Relaxed structures: AgAlSSe

Films of AgAlSSe with (010) faces were cut to different thicknesses. Each has the bulk's composition, and bare surfaces. Indices refer to the conventional cell of the ordered crystal (Cc). The in-plane lattice was held at the bulk's, and all atoms relaxed.

The (010) surface of AgAlSSe (Cc), 4.1 Å film, relaxed in PBEsol (GPAW):
8
Lattice="6.7825 -0.0017 0 -1.7884 6.4435 0 0 0 15.3572" pbc="T T F"
Se 1.141 4.327 6.025
S 5.781 0.922 6.893
Al -0.313 3.023 7.354
Ag 1.515 6.364 7.48
Ag 2.41 3.143 7.878
Al -1.207 6.245 8.003
S 4.887 4.144 8.464
Se 2.035 1.105 9.332

The (010) surface of AgAlSSe (Cc), 4.1 Å film, relaxed in PBE (CP2K):
8
Lattice="6.8658 0.0637 0 -1.7483 6.5206 0 0 0 15.3572" pbc="T T F"
Se 1.255 4.308 5.943
S 5.901 1.094 6.909
Al -0.331 3.164 7.263
Ag 1.54 6.364 7.454
Ag 2.414 3.104 7.903
Al -1.205 6.424 8.094
S 5.027 4.354 8.448
Se 2.129 1.047 9.415

The (010) surface of AgAlSSe (Cc), 8.2 Å film, relaxed in PBEsol (GPAW):
16
Lattice="6.7825 -0.0017 0 -1.7884 6.4435 0 0 0 19.4394" pbc="T T F"
Se 1.31 3.995 6.088
S 5.929 0.986 6.778
Ag 2.02 6.189 7.137
Al -0.419 3.127 7.336
Ag 2.191 3.509 8.475
Al 6.762 0.012 8.627
S 4.8 4.166 8.608
Se 2.227 0.844 8.86
Se 5.618 0.843 10.58
Al 3.371 0.013 10.813
S 1.409 4.167 10.832
Ag 5.582 3.508 10.964
Al 2.972 3.126 12.103
Ag -1.371 6.19 12.302
S 2.538 0.987 12.661
Se 4.702 3.994 13.351

The (010) surface of AgAlSSe (Cc), 8.2 Å film, relaxed in PBE (CP2K):
16
Lattice="6.8658 0.0637 0 -1.7483 6.5206 0 0 0 19.4394" pbc="T T F"
Se 1.323 4.032 5.981
S 6.028 1.078 6.767
Ag 2.072 6.303 6.971
Al -0.42 3.184 7.24
Ag 2.248 3.565 8.407
Al 0.007 0.022 8.613
S 4.947 4.306 8.571
Se 2.275 0.846 8.845
Se 5.708 0.878 10.595
Al 3.44 0.054 10.826
S 1.514 4.275 10.869
Ag 5.681 3.597 11.033
Al 3.013 3.216 12.2
Ag -1.361 6.271 12.468
S 2.595 1.046 12.672
Se 4.756 4.064 13.459

The (010) surface of AgAlSSe (Cc), 12.2 Å film, relaxed in PBEsol (GPAW):
24
Lattice="6.7825 -0.0017 0 -1.7884 6.4435 0 0 0 23.5216" pbc="T T F"
Se 1.309 3.98 6.086
S 5.925 0.962 6.882
Ag 2.007 6.152 7.184
Al -0.403 3.113 7.363
Ag 2.179 3.484 8.468
S 4.747 4.166 8.504
Al 4.996 6.426 8.709
Se 2.245 0.846 8.916
Ag -0.755 3.313 10.468
Se 5.722 0.727 10.744
S 1.561 4.232 10.827
Al 3.413 0.066 10.852
S 2.455 1.01 12.694
Al 2.519 3.288 12.669
Se 4.828 3.948 12.778
Ag 0.139 0.091 13.054
Se 1.35 4.067 14.606
Al 5.89 3.204 14.812
S 5.642 0.944 15.017
Ag 3.074 0.262 15.053
Al -1.298 6.334 16.158
Ag 2.901 2.93 16.338
S 5.031 4.184 16.639
Se 2.204 0.758 17.436

The (010) surface of AgAlSSe (Cc), 12.2 Å film, relaxed in PBE (CP2K):
24
Lattice="6.8658 0.0637 0 -1.7483 6.5206 0 0 0 23.5216" pbc="T T F"
Se 1.353 4.013 5.948
S 6.024 1.059 6.799
Ag 2.056 6.278 6.984
Al -0.401 3.17 7.199
Ag 2.243 3.547 8.382
S 4.903 4.306 8.418
Al -1.733 6.517 8.632
Se 2.28 0.845 8.866
Ag -0.745 3.361 10.496
Se 5.77 0.776 10.671
Al 3.454 0.082 10.834
S 1.641 4.313 10.835
S 2.515 1.053 12.687
Al 2.58 3.343 12.688
Se 4.896 4.037 12.851
Ag 0.13 0.101 13.025
Se 1.405 4.105 14.656
Al -0.858 3.257 14.889
Ag 3.117 0.287 15.14
S 5.777 1.045 15.104
Al -1.275 6.43 16.322
Ag 2.93 3.018 16.538
S 5.15 4.32 16.722
Se 2.227 0.752 17.573
